PbMgF4 (Pmn21)

This crystal was modelled from SrMgF4 (Pmn21; itself made from MgF2 by substitution) by replacing Sr by Pb.

Structure relaxed by PBE in the program VASP. Also run on that structure: the hybrid HSE06@PBE (GPAW) and r2SCAN (VASP). Relaxed separately: the machine-learned potential PET-MAD-S 1.6.

Computing times, on virtual CPUs of a shared server
Method | k-points | One run
PBE (VASP) | 7×4×4 | not given
r2SCAN (VASP) | 7×4×4 | not given
HSE06@PBE (GPAW) | 4×3×2 | 4.5 min on 2 CPUs
PET-MAD-S 1.6 | n/a | under 1 s on 1 CPU
One run is the wall time to compute the 12-atom cell from scratch, at fixed geometry with those k-points, plus any analysis of its bands, orbitals and charges, which differs between methods.

A machine-learned potential finds that this structure, once disturbed, distorts and gains at least 76 meV per atom. Spin-orbit coupling is left out of the properties listed below, though the crystal holds Pb.

Orthorhombic, Pmn21 (No. 31), with a = 3.876 Å, b = 6.016 Å, c = 7.059 Å
F 2a (0, 0.713, 0.911), 2a (0, 0.050, 0.628), 2a (0, 0.275, 0.103), 2a (0, 0.749, 0.340)
Mg 2a (0, 0.039, 0.914)
Pb 2a (0, 0.480, 0.604)

Mg has 7 F at 1.95 to 2.51 Å.

Property | Method and value
Band gap (eV) | PBE gives 4.53, HSE06@PBE gives 5.84, r2SCAN gives 4.97
Formation energy (eV/atom) | PBE gives −2.807, PET-MAD-S 1.6 gives −3.063
Volume per atom (Å³) | PBE gives 13.72, PET-MAD-S 1.6 gives 12.98
Harmonic-mean electron mass (m_e) | PBE gives 1.786

In PBE the gap is indirect; the valence edge is mainly F p and Pb s; the conduction edge is mainly Pb p and F p. Local-orbital LDA in the program SIESTA disagrees on the harmonic-mean electron mass, giving 1.270 m_e.

At 0 K, PET-MAD-S 1.6 finds it unstable, with imaginary vibration at the zone centre (down to 173i cm⁻¹).